Relaxed structures: Au7Ag2

In Au7Ag2, every Au atom was replaced by Li, Cu or Hg. Each began in the structure of Au7Ag2, and the atoms and the lattice relaxed within its symmetry.

Au7Ag2 (P-31m), relaxed in BEEF-vdW (VASP):
{"group": "P-31m", "cell": {"a": 5.162, "c": 7.239}, "sites": [["Ag", "2c", "1/3", "2/3", 0], ["Au", "1a", 0, 0, 0], ["Au", "6k", 0, 0.3337, 0.3312]]}

Li7Ag2 (P-31m), relaxed in PBEsol (our DFT code):
{"group": "P-31m", "cell": {"a": 5.038, "c": 6.964}, "sites": [["Ag", "2c", "1/3", "2/3", 0], ["Li", "1a", 0, 0, 0], ["Li", "6k", 0, 0.3425, 0.3191]]}

Li7Ag2 (P-31m), relaxed in BEEF-vdW (VASP):
{"group": "P-31m", "cell": {"a": 5.138, "c": 7.01}, "sites": [["Ag", "2c", "1/3", "2/3", 0], ["Li", "1a", 0, 0, 0], ["Li", "6k", 0, 0.3375, 0.325]]}

Cu7Ag2 (P-31m), relaxed in PBEsol (our DFT code):
{"group": "P-31m", "cell": {"a": 4.55, "c": 6.338}, "sites": [["Ag", "2c", "1/3", "2/3", 0], ["Cu", "1a", 0, 0, 0], ["Cu", "6k", 0, 0.3275, 0.3433]]}

Cu7Ag2 (P-31m), relaxed in BEEF-vdW (VASP):
{"group": "P-31m", "cell": {"a": 4.699, "c": 6.517}, "sites": [["Ag", "2c", "1/3", "2/3", 0], ["Cu", "1a", 0, 0, 0], ["Cu", "6k", 0, 0.327, 0.3437]]}

Hg7Ag2 (P-31m), unstable to distortion according to a learned potential, relaxed in PBEsol (our DFT code):
{"group": "P-31m", "cell": {"a": 5.273, "c": 7.88}, "sites": [["Ag", "2c", "1/3", "2/3", 0], ["Hg", "1a", 0, 0, 0], ["Hg", "6k", 0, 0.3394, 0.3218]]}

Hg7Ag2 (P-31m), unstable to distortion according to a learned potential, relaxed in BEEF-vdW (VASP) (doubtful: it relaxed to a cell whose proportions differ from the given one's by over 8%):
{"group": "P-31m", "cell": {"a": 5.847, "c": 8.018}, "sites": [["Ag", "2c", "1/3", "2/3", 0], ["Hg", "1a", 0, 0, 0], ["Hg", "6k", 0, 0.3455, 0.3197]]}

Hg7Ag2 (P-31m), unstable to distortion according to a learned potential, relaxed in HSE06 (our DFT code):
{"group": "P-31m", "cell": {"a": 5.403, "c": 8.087}, "sites": [["Ag", "2c", "1/3", "2/3", 0], ["Hg", "1a", 0, 0, 0], ["Hg", "6k", 0, 0.34, 0.3203]]}

Hg7Ag2 (P-31m), held on the lattice of Au7Ag2, relaxed in r2SCAN (our DFT code):
{"group": "P-31m", "cell": {"a": 5.029, "c": 7.16}, "sites": [["Ag", "2c", "1/3", "2/3", 0], ["Hg", "1a", 0, 0, 0], ["Hg", "6k", 0, 0.3375, 0.3262]]}

Hg7Ag2 (P-31m), held on the lattice of Au7Ag2, relaxed in PBEsol (our DFT code):
{"group": "P-31m", "cell": {"a": 4.979, "c": 7.083}, "sites": [["Ag", "2c", "1/3", "2/3", 0], ["Hg", "1a", 0, 0, 0], ["Hg", "6k", 0, 0.3371, 0.3267]]}

Hg7Ag2 (P-31m), held on the lattice of Au7Ag2, relaxed in BEEF-vdW (VASP):
{"group": "P-31m", "cell": {"a": 5.161, "c": 7.239}, "sites": [["Ag", "2c", "1/3", "2/3", 0], ["Hg", "1a", 0, 0, 0], ["Hg", "6k", 0, 0.3376, 0.3263]]}
